Crystal record: Y5AuTe4 (I4/m)

The starting structure is a calculated one from the Alexandria database (agm006088345).

Method
The geometry is from r2SCAN (our DFT code, 500 eV cutoff) under symmetry constraints. Single-point runs followed with the hybrid HSE06 (our DFT code). Values from PBEsol (our DFT code) and the machine-learned potential PET-OMAD-S follow a separate relaxation.

Computing times, on virtual CPUs of a shared AMD EPYC server
Method | k-points | One run
r2SCAN (our DFT code) | 6×6×6 | 81 s on 1 CPU
r2SCAN (VASP) | 6×6×6 | not given
PBEsol (our DFT code) | 6×6×6 | 50 s on 1 CPU
r2SCAN+SOC (our DFT code) | 6×6×6 | 86 s on 4 CPUs
rMS-RPBEl (VASP) | 6×6×6 | not given
HSE06 (our DFT code) | 6×6×6 | 2.4 min on 12 CPUs
HSEsol (our DFT code) | 6×6×6 | 66 s on 12 CPUs
PET-OMAD-S | n/a | under 1 s on 1 CPU
One run is the wall time to compute the 10-atom cell from scratch, at fixed geometry with those k-points, plus any analysis of its bands, orbitals and charges, which differs between methods.

HSE06 tends to make a metal's bands too wide and its moments too large, so a GGA is often nearer to measurement. The density of states is a broadened average over interpolated bands, and can be 20% or more from the value at the Fermi level itself.

Properties
Property | r2SCAN | HSE06 | PBEsol | PET-OMAD-S
Formation energy (eV/atom) | −1.470 | n/a | −1.294 | −1.283
Volume per atom (Å³) | 29.02 | n/a | 27.62 | 27.48
Bulk modulus (GPa) | n/a | n/a | n/a | 61
Density of states at E_F (states/eV per atom) | 0.33 | 0.25 | 0.40 | n/a
Highest phonon at Γ (cm⁻¹) | n/a | n/a | 178 | 183

It has no band gap in r2SCAN, and the states at the Fermi level are mainly Y d. It has none in HSE06 or HSEsol either.

Stability
At 0 K, PBEsol finds no imaginary vibration at the zone centre.

Structure
The crystal is tetragonal (I4/m). Its primitive cell in extended XYZ format, in Å:
10
Lattice="-4.8596 4.8596 3.0722 4.8596 -4.8596 3.0722 4.8596 4.8596 -3.0722" pbc="T T T"
Y 0 0 0
Y 3.93 2.183 0
Y 0.929 2.677 3.072
Y 2.183 5.789 0
Y 2.677 -0.929 3.072
Te 6.74 0.878 0
Te -1.88 3.982 3.072
Te 0.878 2.979 0
Te 3.982 1.88 3.072
Au 0 0 3.072